Relaxed structures: PdNiGe2

In PdNiGe2, every Ni atom was replaced by Co or Pt. Each began in the structure of PdNiGe2, and the atoms and the lattice relaxed within its symmetry.

PdPtGe2 (Pmn21), held on the lattice of PdNiGe2, relaxed in PBEsol (VASP):
{"group": "Pmn2_1", "cell": {"a": 3.518, "b": 5.538, "c": 5.979}, "sites": [["Ge", "2a", 0, 0.4272, 0.0829], ["Ge", "2a", 0, 0.9293, 0.4165], ["Pd", "2a", 0, 0.2596, 0.6865], ["Pt", "2a", 0, 0.7588, 0.8142]]}
